Relaxed structures: CdZnTe2

Shear strain was applied to CdZnTe2 between [100] and [001]. The strain is the decrease of the right angle between them, in hundredths of a radian. Indices refer to the conventional cell of the ordered crystal (Pmc21). On the hexagonal axes of the simpler crystal in which Cd and Zn aren't told apart, [001] is of the type <0001> and [100] is of the type <11-20>. Only the atoms relaxed in the strained cells.

CdZnTe2 (Pmc21), +1.5% shear strain between [100] and [001], relaxed in r2SCAN:
{"group": "Pc", "cell": {"a": 4.451, "b": 7.769, "c": 7.356, "beta": 90.86}, "sites": [["Cd", "2a", 0.5019, 0.1702, 0.5029], ["Te", "2a", 0.4986, 0.1786, 0.8882], ["Te", "2a", 0.999, 0.3481, 0.3602], ["Zn", "2a", 0.0005, 0.3377, 0.9988]]}

CdZnTe2 (Pmc21), +1.5% shear strain between [100] and [001], relaxed in PBEsol:
{"group": "Pc", "cell": {"a": 4.412, "b": 7.691, "c": 7.286, "beta": 90.86}, "sites": [["Cd", "2a", 0.5017, 0.1699, 0.5029], ["Te", "2a", 0.4987, 0.1785, 0.8879], ["Te", "2a", 0.9988, 0.3475, 0.3605], ["Zn", "2a", 0.0007, 0.3374, 0.9987]]}

CdZnTe2 (Pmc21), +3% shear strain between [100] and [001], relaxed in r2SCAN:
{"group": "Pc", "cell": {"a": 4.452, "b": 7.769, "c": 7.356, "beta": 91.72}, "sites": [["Cd", "2a", 0.5038, 0.1703, 0.5029], ["Te", "2a", 0.4971, 0.1784, 0.8881], ["Te", "2a", 0.998, 0.3483, 0.3602], ["Zn", "2a", 0.001, 0.3375, 0.9988]]}

CdZnTe2 (Pmc21), +3% shear strain between [100] and [001], relaxed in PBEsol:
{"group": "Pc", "cell": {"a": 4.413, "b": 7.691, "c": 7.286, "beta": 91.72}, "sites": [["Cd", "2a", 0.5034, 0.1701, 0.5029], ["Te", "2a", 0.4974, 0.1783, 0.8878], ["Te", "2a", 0.9977, 0.3477, 0.3605], ["Zn", "2a", 0.0015, 0.3372, 0.9988]]}

CdZnTe2 (Pmc21), +4.5% shear strain between [100] and [001], relaxed in r2SCAN:
{"group": "Pc", "cell": {"a": 4.452, "b": 7.769, "c": 7.357, "beta": 92.58}, "sites": [["Cd", "2a", 0.5059, 0.1706, 0.5029], ["Te", "2a", 0.4956, 0.1781, 0.8881], ["Te", "2a", 0.9971, 0.3486, 0.3602], ["Zn", "2a", 0.0014, 0.3372, 0.9989]]}

CdZnTe2 (Pmc21), +4.5% shear strain between [100] and [001], relaxed in PBEsol:
{"group": "Pc", "cell": {"a": 4.413, "b": 7.691, "c": 7.287, "beta": 92.58}, "sites": [["Cd", "2a", 0.5051, 0.1703, 0.5029], ["Te", "2a", 0.4961, 0.178, 0.8878], ["Te", "2a", 0.9965, 0.348, 0.3605], ["Zn", "2a", 0.0022, 0.3369, 0.9988]]}
